Relaxed structures: Ti3Al2

In Ti3Al2, every Al atom was replaced by Mg, Ga, Cd or In. Each began in the structure of Ti3Al2, and the atoms and the lattice relaxed within its symmetry.

Ti3Al2 (R-3m), spin-polarized, relaxed in WC (GPAW):
{"group": "R-3m", "cell": {"a": 4.461, "c": 14.004}, "sites": [["Al", "6c", 0, 0, 0.4058], ["Ti", "3a", 0, 0, 0], ["Ti", "6c", 0, 0, 0.2022]]}

Ti3Al2 (R-3m), spin-polarized, relaxed in SCAN+rVV10 (VASP):
{"group": "R-3m", "cell": {"a": 4.461, "c": 14.224}, "sites": [["Al", "6c", 0, 0, 0.4056], ["Ti", "3a", 0, 0, 0], ["Ti", "6c", 0, 0, 0.2003]]}

Ti3Al2 (R-3m), spin-polarized, relaxed in LDA (SIESTA) (doubtful):
{"group": "R-3m", "cell": {"a": 4.426, "c": 13.837}, "sites": [["Al", "6c", 0, 0, 0.406], ["Ti", "3a", 0, 0, 0], ["Ti", "6c", 0, 0, 0.2028]]}

Ti3Mg2 (R-3m), spin-polarized, relaxed in PBEsol (our DFT code):
{"group": "R-3m", "cell": {"a": 4.713, "c": 14.237}, "sites": [["Mg", "6c", 0, 0, 0.4022], ["Ti", "3a", 0, 0, 0], ["Ti", "6c", 0, 0, 0.1982]]}

Ti3Ga2 (R-3m), spin-polarized, relaxed in PBEsol (our DFT code):
{"group": "R-3m", "cell": {"a": 4.412, "c": 13.87}, "sites": [["Ga", "6c", 0, 0, 0.4079], ["Ti", "3a", 0, 0, 0], ["Ti", "6c", 0, 0, 0.2048]]}

Ti3Cd2 (R-3m), spin-polarized, unstable to distortion according to a learned potential, relaxed in r2SCAN (our DFT code):
{"group": "R-3m", "cell": {"a": 4.692, "c": 14.598}, "sites": [["Cd", "6c", 0, 0, 0.4031], ["Ti", "3a", 0, 0, 0], ["Ti", "6c", 0, 0, 0.199]]}

Ti3Cd2 (R-3m), spin-polarized, unstable to distortion according to a learned potential, relaxed in PBEsol (our DFT code):
{"group": "R-3m", "cell": {"a": 4.661, "c": 14.31}, "sites": [["Cd", "6c", 0, 0, 0.4032], ["Ti", "3a", 0, 0, 0], ["Ti", "6c", 0, 0, 0.1996]]}

Ti3In2 (R-3m), spin-polarized, relaxed in WC (GPAW):
{"group": "R-3m", "cell": {"a": 4.647, "c": 14.638}, "sites": [["In", "6c", 0, 0, 0.4028], ["Ti", "3a", 0, 0, 0], ["Ti", "6c", 0, 0, 0.1968]]}

Ti3In2 (R-3m), spin-polarized, relaxed in SCAN+rVV10 (VASP) (doubtful):
{"group": "R-3m", "cell": {"a": 4.662, "c": 14.845}, "sites": [["In", "6c", 0, 0, 0.4027], ["Ti", "3a", 0, 0, 0], ["Ti", "6c", 0, 0, 0.1931]]}

Ti3In2 (R-3m), spin-polarized, relaxed in LDA (SIESTA):
{"group": "R-3m", "cell": {"a": 4.618, "c": 14.45}, "sites": [["In", "6c", 0, 0, 0.4028], ["Ti", "3a", 0, 0, 0], ["Ti", "6c", 0, 0, 0.1973]]}

Ti3Cd2 (R-3m), held on the lattice of Ti3Al2, spin-polarized, relaxed in r2SCAN (our DFT code):
{"group": "R-3m", "cell": {"a": 4.481, "c": 14.238}, "sites": [["Cd", "6c", 0, 0, 0.4026], ["Ti", "3a", 0, 0, 0], ["Ti", "6c", 0, 0, 0.1989]]}

Ti3Cd2 (R-3m), held on the lattice of Ti3Al2, spin-polarized, relaxed in PBEsol (our DFT code):
{"group": "R-3m", "cell": {"a": 4.461, "c": 13.992}, "sites": [["Cd", "6c", 0, 0, 0.4026], ["Ti", "3a", 0, 0, 0], ["Ti", "6c", 0, 0, 0.1992]]}
